Relaxed structures: CuTe2Cl

Sheets with different numbers of (001) layers were taken from layered CuTe2Cl, stacked as in the bulk. Each sheet stands free in vacuum, and its atoms and in-plane lattice relaxed.

CuTe2Cl (P21/c), relaxed in PBE+D3(BJ) (GPAW):
{"group": "P2_1/c", "cell": {"a": 8.201, "b": 4.796, "c": 11.983, "beta": 118.06}, "sites": [["Cl", "4e", 0.0928, 0.1081, 0.3816], ["Cu", "4e", 0.1766, 0.1416, 0.7476], ["Te", "4e", 0.2608, 0.5022, 0.6291], ["Te", "4e", 0.4246, 0.721, 0.3648]]}

A sheet of CuTe2Cl (P21/c), 1 layer, relaxed in PBE+D3(BJ) (GPAW):
8
Lattice="5.0024 0 0 0 8.0335 0 0 0 15.7704" pbc="T T F"
Cl 1.958 1.379 6.433
Te 3.979 4.126 6.691
Te 4.94 6.667 6.691
Cu 3.209 0.052 7.885
Cu 0.708 2.707 7.885
Te 2.439 4.125 9.08
Te 1.478 6.667 9.079
Cl 4.459 1.379 9.337

A sheet of CuTe2Cl (P21/c), 2 layers, relaxed in PBE+D3(BJ) (GPAW):
16
Lattice="4.8935 0.0033 0 0.006 8.1169 0 0 0 21.0635" pbc="T T F"
Cl 1.92 1.42 6.438
Te 3.859 4.214 6.703
Te 4.888 6.748 6.652
Cu 3.129 0.018 7.848
Cu 0.721 2.798 7.877
Te 2.417 4.2 9.131
Te 1.422 6.76 9.111
Cl 4.389 1.392 9.296
Cl 0.508 4.185 11.768
Te 2.481 1.378 11.932
Te 3.482 6.935 11.952
Cu 4.176 2.779 13.187
Cu 1.769 5.56 13.215
Te 1.039 1.363 14.36
Te 0.016 6.946 14.411
Cl 2.978 4.158 14.626
